Relaxed structures: Nb2PtGa3

One point defect at a time was put into Nb2PtGa3: Nb vacancy; Pt vacancy. The perfect cell has 36 atoms. Its lattice was held, and the atoms relaxed.

Nb2PtGa3 (P63/mmc), relaxed in PBEsol:
{"group": "P6_3/mmc", "cell": {"a": 5.146, "c": 7.988}, "sites": [["Ga", "6h", 0.1736, 0.3471, 0.25], ["Nb", "4f", "1/3", "2/3", 0.5743], ["Pt", "2a", 0, 0, 0]]}

Nb2PtGa3 (P63/mmc), relaxed in r2SCAN+rVV10:
{"group": "P6_3/mmc", "cell": {"a": 5.155, "c": 8.011}, "sites": [["Ga", "6h", 0.1733, 0.3466, 0.25], ["Nb", "4f", "1/3", "2/3", 0.574], ["Pt", "2a", 0, 0, 0]]}

A neutral Nb vacancy in Nb2PtGa3 (P63/mmc), 36-atom cell, relaxed in r2SCAN:
{"group": "R3", "cell": {"a": 8.958, "c": 24.083}, "sites": [["Ga", "9b", 0.0004, 0.4932, 0.4162], ["Ga", "9b", 0.0007, 0.4943, 0.0828], ["Ga", "9b", 0.0016, 0.8413, 0.2498], ["Ga", "9b", 0.1599, 0.3336, 0.083], ["Ga", "9b", 0.16, 0.1599, 0.5833], ["Ga", "9b", 0.1611, 0.1597, 0.9167], ["Nb", "3a", 0, 0, 0.1442], ["Nb", "3a", 0, 0, 0.3585], ["Nb", "3a", 0, 0, 0.4761], ["Nb", "3a", 0, 0, 0.6915], ["Nb", "3a", 0, 0, 0.8095], ["Nb", "9b", 0.0003, 0.3343, 0.9753], ["Nb", "9b", 0.0022, 0.3351, 0.8591], ["Pt", "9b", 0.0002, 0.6684, 0.9995], ["Pt", "9b", 0.0002, 0.6677, 0.8328]]}

A neutral Nb vacancy in Nb2PtGa3 (P63/mmc), 36-atom cell, relaxed in PBEsol:
{"group": "R3", "cell": {"a": 8.913, "c": 23.963}, "sites": [["Ga", "9b", 0.0004, 0.4935, 0.4164], ["Ga", "9b", 0.0005, 0.8405, 0.9165], ["Ga", "9b", 0.0005, 0.4934, 0.0828], ["Ga", "9b", 0.0011, 0.8413, 0.5831], ["Ga", "9b", 0.16, 0.3338, 0.0826], ["Ga", "9b", 0.1609, 0.1596, 0.2503], ["Nb", "3a", 0, 0, 0.0248], ["Nb", "3a", 0, 0, 0.143], ["Nb", "3a", 0, 0, 0.4778], ["Nb", "3a", 0, 0, 0.6919], ["Nb", "3a", 0, 0, 0.8094], ["Nb", "9b", 0.0018, 0.3347, 0.1923], ["Nb", "9b", 0.002, 0.3334, 0.642], ["Pt", "9b", 0.0003, 0.6672, 0.6662], ["Pt", "9b", 0.0006, 0.666, 0.8328]]}

A neutral Nb vacancy in Nb2PtGa3 (P63/mmc), 36-atom cell, relaxed in r2SCAN+rVV10:
{"group": "R3", "cell": {"a": 8.928, "c": 24.034}, "sites": [["Ga", "9b", 0.0002, 0.4931, 0.4161], ["Ga", "9b", 0.0006, 0.4942, 0.0828], ["Ga", "9b", 0.0016, 0.8412, 0.2498], ["Ga", "9b", 0.1598, 0.3334, 0.083], ["Ga", "9b", 0.16, 0.1599, 0.5833], ["Ga", "9b", 0.161, 0.1597, 0.9167], ["Nb", "3a", 0, 0, 0.1441], ["Nb", "3a", 0, 0, 0.3584], ["Nb", "3a", 0, 0, 0.4762], ["Nb", "3a", 0, 0, 0.6914], ["Nb", "3a", 0, 0, 0.8096], ["Nb", "9b", 0.0003, 0.3342, 0.9755], ["Nb", "9b", 0.0021, 0.335, 0.8589], ["Pt", "9b", 0.0001, 0.6684, 0.9995], ["Pt", "9b", 0.0002, 0.6677, 0.8328]]}

A neutral Pt vacancy in Nb2PtGa3 (P63/mmc), 36-atom cell, relaxed in r2SCAN:
{"group": "R-3", "cell": {"a": 8.958, "c": 24.083}, "sites": [["Ga", "18f", 0.0004, 0.1672, 0.9263], ["Ga", "18f", 0.004, 0.1765, 0.5832], ["Ga", "18f", 0.0044, 0.829, 0.7527], ["Nb", "18f", 0.0001, 0.3313, 0.1422], ["Nb", "18f", 0.0009, 0.6624, 0.9754], ["Pt", "3b", 0, 0, 0.5], ["Pt", "6c", 0, 0, 0.1617], ["Pt", "6c", 0, 0, 0.3321]]}

A neutral Pt vacancy in Nb2PtGa3 (P63/mmc), 36-atom cell, relaxed in PBEsol:
{"group": "R-3", "cell": {"a": 8.913, "c": 23.963}, "sites": [["Ga", "18f", 0.0007, 0.167, 0.9275], ["Ga", "18f", 0.0047, 0.1773, 0.5832], ["Ga", "18f", 0.0051, 0.8291, 0.7532], ["Nb", "18f", 0.0003, 0.3317, 0.1421], ["Nb", "18f", 0.001, 0.6609, 0.9753], ["Pt", "3b", 0, 0, 0.5], ["Pt", "6c", 0, 0, 0.1609], ["Pt", "6c", 0, 0, 0.3319]]}

A neutral Pt vacancy in Nb2PtGa3 (P63/mmc), 36-atom cell, relaxed in r2SCAN+rVV10:
{"group": "R-3", "cell": {"a": 8.928, "c": 24.034}, "sites": [["Ga", "18f", 0.0005, 0.167, 0.9264], ["Ga", "18f", 0.0041, 0.1766, 0.5832], ["Ga", "18f", 0.0044, 0.829, 0.7527], ["Nb", "18f", 0.0001, 0.3313, 0.1423], ["Nb", "18f", 0.0008, 0.6623, 0.9755], ["Pt", "3b", 0, 0, 0.5], ["Pt", "6c", 0, 0, 0.1617], ["Pt", "6c", 0, 0, 0.3321]]}
